Relaxed structures: Ni5Al

Films of Ni5Al were cut with (001) or (010) faces. Each has the bulk's composition, and bare surfaces. Indices refer to the conventional cell of the ordered crystal (Pmmn). On the cubic axes of the simpler crystal in which Al and Ni aren't told apart, (001) is of the type {110} and (010) is of the type {110}. The in-plane lattice was held at the bulk's, and all atoms relaxed.

The (001) surface of Ni5Al (Pmmn), 9.9 Å film, spin-polarized, relaxed in r2SCAN:
24
Lattice="3.5269 0 0 0 7.4337 0 0 0 21.6271" pbc="T T F"
Ni 1.763 1.22 6.602
Al 1.763 3.717 6.574
Ni 1.763 6.214 6.602
Ni 0 0 7.688
Ni 0 2.475 7.687
Ni 0 4.959 7.687
Ni 1.763 1.251 8.94
Ni 1.763 6.183 8.94
Ni 1.763 3.717 8.997
Al 0 0 10.184
Ni 0 2.477 10.177
Ni 0 4.957 10.177
Al 1.763 3.717 11.444
Ni 1.763 1.24 11.451
Ni 1.763 6.194 11.451
Ni 0 0 12.631
Ni 0 2.466 12.687
Ni 0 4.968 12.687
Ni 1.763 1.242 13.941
Ni 1.763 3.717 13.939
Ni 1.763 6.192 13.941
Ni 0 2.497 15.025
Ni 0 4.937 15.025
Al 0 0 15.053

The (001) surface of Ni5Al (Pmmn), 9.9 Å film, spin-polarized, relaxed in PBEsol:
24
Lattice="3.5239 0 0 0 7.3979 0 0 0 21.6271" pbc="T T F"
Ni 1.762 1.218 6.613
Al 1.762 3.699 6.588
Ni 1.762 6.18 6.613
Ni 0 0 7.69
Ni 0 2.458 7.715
Ni 0 4.94 7.715
Ni 1.762 1.246 8.957
Ni 1.762 3.699 9.003
Ni 1.762 6.151 8.957
Al 0 0 10.177
Ni 0 2.466 10.187
Ni 0 4.932 10.187
Ni 1.762 1.233 11.44
Al 1.762 3.699 11.45
Ni 1.762 6.165 11.44
Ni 0 0 12.625
Ni 0 2.453 12.67
Ni 0 4.945 12.67
Ni 1.762 1.241 13.912
Ni 1.762 3.699 13.938
Ni 1.762 6.156 13.912
Al 0 0 15.039
Ni 0 2.481 15.014
Ni 0 4.917 15.014

The (010) surface of Ni5Al (Pmmn), 11.1 Å film, spin-polarized, relaxed in r2SCAN:
18
Lattice="4.9474 0 0 0 3.5269 0 0 0 22.8832" pbc="T T F"
Ni 1.819 0 6.55
Ni 4.296 0 6.577
Ni 0.615 1.763 7.707
Al 3.073 1.763 7.702
Ni 1.841 0 8.977
Ni 4.351 0 8.961
Ni 0.624 1.763 10.207
Ni 3.133 1.763 10.194
Al 1.885 0 11.442
Ni 4.349 0 11.442
Ni 0.624 1.763 12.676
Ni 3.133 1.763 12.689
Ni 1.841 0 13.907
Ni 4.351 0 13.923
Ni 0.615 1.763 15.176
Al 3.073 1.763 15.181
Ni 1.819 0 16.333
Ni 4.296 0 16.306

The (010) surface of Ni5Al (Pmmn), 11.1 Å film, spin-polarized, relaxed in PBEsol:
18
Lattice="4.9315 0 0 0 3.5239 0 0 0 22.8832" pbc="T T F"
Ni 1.827 0 6.585
Ni 4.304 0 6.598
Ni 0.612 1.762 7.729
Al 3.073 1.762 7.714
Ni 1.831 0 8.981
Ni 4.332 0 8.988
Ni 0.614 1.762 10.207
Ni 3.115 1.762 10.199
Al 1.858 0 11.442
Ni 4.317 0 11.442
Ni 0.614 1.762 12.676
Ni 3.115 1.762 12.684
Ni 1.831 0 13.902
Ni 4.332 0 13.895
Ni 0.612 1.762 15.154
Al 3.073 1.762 15.169
Ni 1.827 0 16.298
Ni 4.304 0 16.286
